Magnetic moments of Mg3FeRh8O16 (Cm)

The starting structure is that of Mg3FeCr8O16 (R3m), with Cr replaced by Rh.

Method
VASP relaxed the atoms and the lattice in PBE+U, with PBE PAW potentials (O, Mg, Fe_pv, Rh_pv), a 520 eV cutoff, Gaussian smearing of 0.05 eV, U = 5.3 eV on Fe d and 5×5×5 k-points along the computed cell's own vectors. r2SCAN was run once at that geometry, with no U, from the same starting spins. The spins are collinear and spin–orbit coupling is left out, so no moment has an orbital part. An atom's moment is the part within a sphere round it, so the atoms' moments needn't add up to the cell's. In a test, such moments on V to Ni lay typically 0.2 to 0.4 μB from measured ordered moments.

Computing times, on virtual CPUs of a shared Intel Xeon server
Method | k-points | Work | Runs | Total CPU time
PBE+U (VASP) | 5×5×5 | 1 cell of 28 atoms, relaxed | 13 | 36 h
r2SCAN (VASP) | 5×5×5 | 1 cell of 28 atoms, fixed geometry | 1 | 10 h
A total includes any relaxation, mostly from another method's geometry, and further runs for band edges, spin states, other properties or references, whose cells and meshes can differ.

The relaxed crystal lies within 0.1 Å of the higher symmetry R3m. In a test of crystals so near a higher symmetry, about one in twenty had stopped over 1 meV per atom short of its minimum. The PBE+U formation energy is against the pure elements, each relaxed by the same method but with no U on Fe. It includes the fitted corrections of Wang et al. (2021) that the Materials Project uses: −0.687 eV for each O and −2.256 eV for each Fe. In a test on known compounds, such values lay typically 0.05 eV per atom from measured enthalpies, and over 0.18 in one case of ten. It doesn't show whether the crystal is stable against other compounds.

Results
Net spin moment of the 28-atom cell: PBE+U gives 4.00 μB, r2SCAN gives 4.00 μB
Formation energy: PBE+U gives −1.579 eV/atom
Volume: PBE+U gives 11.50 Å³ per atom

In PBE+U the state given has parallel spins, and a gap at the computed k-points. Its spins started with sizes of 5 μB on Fe and 1 μB on Rh. The crystal was relaxed from a start with parallel spins. No other order was tried, so the true one is left open. While the symmetry was kept, the lowest of these states had partly filled d levels and no gap. So it was relaxed again with no symmetry, which lets the d orbitals fill otherwise. That lowered it by 34 meV per atom, and gave the structure and values here. The orders weren't compared again. Any distortions of under 0.02 Å were then averaged out. The crystal started in the space group R3m and ended in Cm. That change may belong to this one state at 0 K, and need not be seen in a sample.

Structure
The crystal is monoclinic (Cm). Its 28-atom cell in extended XYZ format, in Å:
28
Lattice="-3.0481 5.2967 -0.0127 3.0481 5.2967 -0.0127 -3.0481 -1.7416 -9.9667" pbc="T T T"
O -3.048 5.302 -3.609
O -3.048 1.767 -8.551
O 0 1.598 -1.309
O -3.048 3.39 -6.291
O -1.663 4.511 -1.334
O -1.648 0.969 -6.292
O 1.663 4.511 -1.334
O -1.4 6.266 -6.304
O 0 7.076 -1.434
O 0 3.546 -6.4
O 0 5.458 -3.717
O -3.048 7.228 -8.699
O -1.398 7.877 -3.716
O -1.401 4.348 -8.68
O -1.65 2.58 -3.703
O -4.696 4.348 -8.68
Mg -3.048 5.305 -5.632
Mg 0 3.541 -4.374
Mg -3.048 5.314 -9.372
Fe 0 3.536 -0.633
Rh 0 10.59 -0.03
Rh -3.048 1.776 -4.998
Rh -3.048 3.542 -2.518
Rh 0 5.304 -7.488
Rh -1.524 0.893 -2.509
Rh -1.525 7.955 -7.498
Rh -1.525 6.19 -2.522
Rh -1.523 2.658 -7.485

Spin moments in μB, in the same order of atoms:
PBE+U: 0.00 0.01 0.01 0.00 0.01 0.00 0.01 0.00 0.00 0.00 0.00 0.00 0.00 0.00 0.00 0.00 0.00 0.00 0.00 3.70 0.02 0.00 0.01 0.01 0.01 0.01 0.01 0.01
r2SCAN: 0.00 0.05 0.05 0.00 0.05 0.00 0.05 0.00 0.00 0.01 0.00 0.00 0.00 0.00 0.00 0.00 0.00 0.00 0.00 3.57 0.00 0.00 0.01 0.01 0.01 0.01 0.01 0.01